Trigonal ZrTa5CN5 from first principles

This crystal was modelled from ZrNb5CN5 (P3m1; itself made from NbN by substitution) by replacing Nb by Ta.

VASP relaxed the cell in r2SCAN, with PBE PAW potentials (C, N, Zr_sv, Ta_pv), a 520 eV cutoff, Gaussian smearing of 0.1 eV. A copy was also relaxed with the machine-learned potential PET-MAD-S 1.6.

Computing times, on virtual CPUs of a shared server
Method | k-points | One run
r2SCAN (VASP) | 12×12×2 | not given
r2SCAN (GPAW) | 12×12×2 | 7.8 min on 8 CPUs
TPSS (Quantum ESPRESSO) | 12×12×2 | not given
PET-MAD-S 1.6 | n/a | under 1 s on 1 CPU
One run is the wall time to compute the 12-atom cell from scratch, at fixed geometry with those k-points, plus any analysis of its bands, orbitals and charges, which differs between methods.

The density of states is a broadened average over interpolated bands, and can be 20% or more from the value at the Fermi level itself. The formation energy's elemental references include diamond-cubic C.

data_ZrTa5CN5
_symmetry_space_group_name_H-M 'P3m1'
_symmetry_Int_Tables_number 156
_cell_length_a 3.006
_cell_length_b 3.006
_cell_length_c 16.782
_cell_angle_alpha 90
_cell_angle_beta 90
_cell_angle_gamma 120
loop_
_atom_site_label
_atom_site_fract_x
_atom_site_fract_y
_atom_site_fract_z
C1 0 0 0.8386
N1 0 0 0.1667
N2 0 0 0.0029
N3 0 0 0.4987
N4 0 0 0.3329
N5 0 0 0.6609
Zr1 0.3333 0.6667 0.7529
Ta1 0.6667 0.3333 0.2497
Ta2 0.3333 0.6667 0.0829
Ta3 0.6667 0.3333 0.5835
Ta4 0.3333 0.6667 0.4162
Ta5 0.6667 0.3333 0.9142

Property | Method and value
Formation energy (eV/atom) | r2SCAN gives −1.222, PET-MAD-S 1.6 gives −1.257
Volume per atom (Å³) | r2SCAN gives 10.95, PET-MAD-S 1.6 gives 10.93
Bulk modulus (GPa) | PET-MAD-S 1.6 gives 258
Density of states within 0.4 eV of E_F (states/eV per atom) | r2SCAN gives 0.23

It has no band gap in r2SCAN, and the states at the Fermi level are mainly Ta d. Local-orbital LDA in the program SIESTA disagrees on the formation energy, giving −1.618 eV/atom.

At 0 K, PET-MAD-S 1.6 finds no imaginary vibration in a supercell of 48 atoms.